Relaxed structures: W8Al3C

In W8Al3C, every W atom was replaced by Cr, Co or Ni. Each began in the structure of W8Al3C, and the atoms and the lattice relaxed within its symmetry.

W8Al3C (P422), relaxed in BEEF-vdW (VASP):
{"group": "P422", "cell": {"a": 5.978, "c": 4.913}, "sites": [["Al", "1a", 0, 0, 0], ["Al", "1c", 0.5, 0.5, 0], ["Al", "1d", 0.5, 0.5, 0.5], ["C", "1b", 0, 0, 0.5], ["W", "8p", 0.1486, 0.3309, 0.7352]]}

Cr8Al3C (P422), relaxed in PBEsol (our DFT code):
{"group": "P422", "cell": {"a": 5.454, "c": 4.673}, "sites": [["Al", "1a", 0, 0, 0], ["Al", "1c", 0.5, 0.5, 0], ["Al", "1d", 0.5, 0.5, 0.5], ["C", "1b", 0, 0, 0.5], ["Cr", "8p", 0.1288, 0.3399, 0.7205]]}

Cr8Al3C (P422), relaxed in BEEF-vdW (VASP):
{"group": "P422", "cell": {"a": 5.52, "c": 4.714}, "sites": [["Al", "1a", 0, 0, 0], ["Al", "1c", 0.5, 0.5, 0], ["Al", "1d", 0.5, 0.5, 0.5], ["C", "1b", 0, 0, 0.5], ["Cr", "8p", 0.1301, 0.339, 0.7208]]}

Co8Al3C (P422), spin-polarized, unstable to distortion according to a learned potential, relaxed in PBEsol (our DFT code):
{"group": "P422", "cell": {"a": 5.162, "c": 4.926}, "sites": [["Al", "1a", 0, 0, 0], ["Al", "1c", 0.5, 0.5, 0], ["Al", "1d", 0.5, 0.5, 0.5], ["C", "1b", 0, 0, 0.5], ["Co", "8p", 0.1415, 0.323, 0.712]]}

Co8Al3C (P422), spin-polarized, unstable to distortion according to a learned potential, relaxed in BEEF-vdW (VASP):
{"group": "P422", "cell": {"a": 5.255, "c": 4.985}, "sites": [["Al", "1a", 0, 0, 0], ["Al", "1c", 0.5, 0.5, 0], ["Al", "1d", 0.5, 0.5, 0.5], ["C", "1b", 0, 0, 0.5], ["Co", "8p", 0.1435, 0.3233, 0.7149]]}

Ni8Al3C (P422), unstable to distortion according to a learned potential, relaxed in PBEsol (our DFT code):
{"group": "P422", "cell": {"a": 5.163, "c": 4.989}, "sites": [["Al", "1a", 0, 0, 0], ["Al", "1c", 0.5, 0.5, 0], ["Al", "1d", 0.5, 0.5, 0.5], ["C", "1b", 0, 0, 0.5], ["Ni", "8p", 0.1414, 0.3197, 0.7126]]}

Ni8Al3C (P422), unstable to distortion according to a learned potential, relaxed in BEEF-vdW (VASP):
{"group": "P422", "cell": {"a": 5.265, "c": 5.027}, "sites": [["Al", "1a", 0, 0, 0], ["Al", "1c", 0.5, 0.5, 0], ["Al", "1d", 0.5, 0.5, 0.5], ["C", "1b", 0, 0, 0.5], ["Ni", "8p", 0.1427, 0.3202, 0.7156]]}

Ni8Al3C (P422), unstable to distortion according to a learned potential, relaxed in HSE06 (our DFT code):
{"group": "P422", "cell": {"a": 5.158, "c": 4.999}, "sites": [["Al", "1a", 0, 0, 0], ["Al", "1c", 0.5, 0.5, 0], ["Al", "1d", 0.5, 0.5, 0.5], ["C", "1b", 0, 0, 0.5], ["Ni", "8p", 0.1435, 0.318, 0.7148]]}

Co8Al3C (P422), held on the lattice of W8Al3C, spin-polarized, relaxed in r2SCAN (our DFT code):
{"group": "P422", "cell": {"a": 5.943, "c": 4.885}, "sites": [["Al", "1a", 0, 0, 0], ["Al", "1c", 0.5, 0.5, 0], ["Al", "1d", 0.5, 0.5, 0.5], ["C", "1b", 0, 0, 0.5], ["Co", "8p", 0.1406, 0.3251, 0.7019]]}

Co8Al3C (P422), held on the lattice of W8Al3C, spin-polarized, relaxed in PBEsol (our DFT code):
{"group": "P422", "cell": {"a": 5.921, "c": 4.869}, "sites": [["Al", "1a", 0, 0, 0], ["Al", "1c", 0.5, 0.5, 0], ["Al", "1d", 0.5, 0.5, 0.5], ["C", "1b", 0, 0, 0.5], ["Co", "8p", 0.1308, 0.3129, 0.6931]]}

Co8Al3C (P422), held on the lattice of W8Al3C, spin-polarized, relaxed in BEEF-vdW (VASP):
{"group": "P422", "cell": {"a": 5.978, "c": 4.913}, "sites": [["Al", "1a", 0, 0, 0], ["Al", "1c", 0.5, 0.5, 0], ["Al", "1d", 0.5, 0.5, 0.5], ["C", "1b", 0, 0, 0.5], ["Co", "8p", 0.1375, 0.3206, 0.7029]]}
